Relaxed structures: LiMg2Ag

Films of LiMg2Ag with (110) faces were cut to different thicknesses. Each has the bulk's composition, and bare surfaces. The in-plane lattice was held at the bulk's, and all atoms relaxed.

The (110) surface of LiMg2Ag (Fm-3m), 4.7 Å film, relaxed in PBE (VASP):
8
Lattice="4.723 0 0 0 6.6793 0 0 0 15.3613" pbc="T T F"
Li 2.361 0 6.142
Mg 0 1.778 6.574
Mg 0 4.902 6.574
Ag 2.361 3.34 6.664
Ag 0 0 8.698
Mg 2.361 1.562 8.788
Mg 2.361 5.117 8.788
Li 0 3.34 9.219

The (110) surface of LiMg2Ag (Fm-3m), 7.1 Å film, relaxed in PBE (VASP):
12
Lattice="4.723 0 0 0 6.6793 0 0 0 17.7226" pbc="T T F"
Li 2.361 0 6.196
Mg 0 1.71 6.509
Mg 0 4.97 6.509
Ag 2.361 3.34 6.708
Ag 0 0 8.861
Mg 2.361 1.57 8.861
Li 0 3.34 8.861
Mg 2.361 5.109 8.861
Ag 2.361 3.34 11.015
Mg 0 1.71 11.214
Mg 0 4.97 11.214
Li 2.361 0 11.527

The (110) surface of LiMg2Ag (Fm-3m), 9.4 Å film, relaxed in PBE (VASP):
16
Lattice="4.723 0 0 0 6.6793 0 0 0 20.0839" pbc="T T F"
Li 2.361 0 6.332
Mg 0 1.747 6.503
Mg 0 4.933 6.503
Ag 2.361 3.34 6.655
Ag 0 0 8.864
Mg 2.361 1.634 8.853
Li 0 3.34 8.885
Mg 2.361 5.045 8.853
Li 2.361 0 11.199
Mg 0 1.706 11.231
Ag 2.361 3.34 11.22
Mg 0 4.974 11.231
Ag 0 0 13.429
Mg 2.361 1.593 13.58
Mg 2.361 5.086 13.58
Li 0 3.34 13.752

The (110) surface of LiMg2Ag (Fm-3m), 11.8 Å film, relaxed in PBE (VASP):
20
Lattice="4.723 0 0 0 6.6793 0 0 0 22.4452" pbc="T T F"
Li 2.361 0 6.36
Mg 0 1.741 6.5
Mg 0 4.939 6.5
Ag 2.361 3.34 6.651
Ag 0 0 8.84
Mg 2.361 1.635 8.861
Li 0 3.34 8.91
Mg 2.361 5.044 8.861
Li 2.361 0 11.223
Mg 0 1.647 11.223
Ag 2.361 3.34 11.223
Mg 0 5.033 11.223
Li 0 3.34 13.535
Ag 0 0 13.606
Mg 2.361 1.635 13.584
Mg 2.361 5.044 13.584
Ag 2.361 3.34 15.794
Mg 0 1.741 15.946
Mg 0 4.939 15.946
Li 2.361 0 16.085
